Cu2NiSn (Pmn21)

The starting structure is that of Cu3Sn (Pmmn), with 1/3 of the Cu replaced by Ni in one ordered arrangement.

We optimised the atoms and lattice with plane-wave PBEsol in VASP, keeping the symmetry. For comparison we relaxed it with the machine-learned potential MACE-MPA-0.

Computing times, on virtual CPUs of a shared server
Method | k-points | One run
PBEsol (VASP) | 8×8×7 | 2.9 min on 4 CPUs
MACE-MPA-0 | n/a | under 1 s on 1 CPU
One run is the wall time to compute the 8-atom cell from scratch, at fixed geometry with those k-points, plus any analysis of its bands, orbitals and charges, which differs between methods.

The density of states is a broadened average over interpolated bands, and can be 20% or more from the value at the Fermi level itself. The properties listed below are for a state with no moment on Ni.

The crystal is orthorhombic (Pmn21). Its primitive cell in POSCAR format:
Cu2NiSn
1.0
4.2628 0 0
0 4.611 0
0 0 5.4012
Ni Cu Sn
2 4 2
Direct
0 0.8259 0.2496
0.5 0.1741 0.7496
0.5 0.6988 0.9972
0.5 0.1591 0.2521
0 0.8409 0.7521
0 0.3012 0.4972
0.5 0.67 0.5011
0 0.33 0.0011

At 0 K, MACE-MPA-0 finds no imaginary vibration in a supercell of 64 atoms.

Property | Method and value
Formation energy (eV/atom) | PBEsol gives −0.100, MACE-MPA-0 gives −0.063
Volume per atom (Å³) | PBEsol gives 13.27, MACE-MPA-0 gives 13.82
Bulk modulus (GPa) | MACE-MPA-0 gives 126
Density of states at E_F (states/eV per atom) | PBEsol gives 0.44

It has no band gap in PBEsol.

A sample of this composition has been made, with a cell that fits Fm-3m (Schmetterer et al., 2014).